Orthorhombic BaMnPbSb from first principles

BaMnPbSb was built from BaMnPbBi (Imm2; itself made from BaMnBi2 by substitution) by replacing Bi by Sb.

We optimised the atoms and lattice with plane-wave PBE, keeping the symmetry. For comparison we relaxed it with the machine-learned potential MACE-MPA-0.

Computing times, on virtual CPUs of a shared Intel Xeon (Granite Rapids) server
Method | k-points | One run
PBE | 9×9×9 | 1.8 min on 8 CPUs
MACE-MPA-0 | n/a | under 1 s on 1 CPU
One run is the wall time to compute the 8-atom cell from scratch, at fixed geometry with those k-points, plus any analysis of its bands, orbitals and charges, which differs between methods.

A machine-learned potential finds that this structure, once disturbed, distorts and gains at least 11 meV per atom. The formation energy's elemental references include antiferromagnetic fcc Mn. Bulk BaMnPbSb was computed with one antiparallel order, which can lower its symmetry. At its relaxed geometry under PBE, the parallel order ends about 225 meV per magnetic atom higher, and no other order was tried.

The crystal is orthorhombic (Imm2). Its primitive cell in JSON:
{"lattice_angstrom": [[-2.2034, 2.2838, 12.6461], [2.2034, -2.2838, 12.6461], [2.2034, 2.2838, -12.6461]], "species": ["Mn", "Mn", "Ba", "Ba", "Pb", "Pb", "Sb", "Sb"], "fractional": [[0.2472, 0.7472, 0.5], [0.7504, 0.2504, 0.5], [0.8791, 0.8791, 0.0], [0.122, 0.122, 0.0], [0.4886, 0.9886, 0.5], [0.3161, 0.3161, 0.0], [0.0107, 0.5107, 0.5], [0.686, 0.686, 0.0]]}

Formation energy (eV/atom): PBE gives −0.300, MACE-MPA-0 gives −0.276
Spin moment per atom (μB): PBE gives 0.01
Volume per atom (Å³): PBE gives 31.82, MACE-MPA-0 gives 32.30
Bulk modulus (GPa): MACE-MPA-0 gives 36

It has no band gap in PBE, and the states at the Fermi level are mainly Mn d and Pb p. r2SCAN in a DFT program has no result, as it didn't converge within the allowed steps.

At 0 K, MACE-MPA-0 finds no imaginary vibration at the zone centre.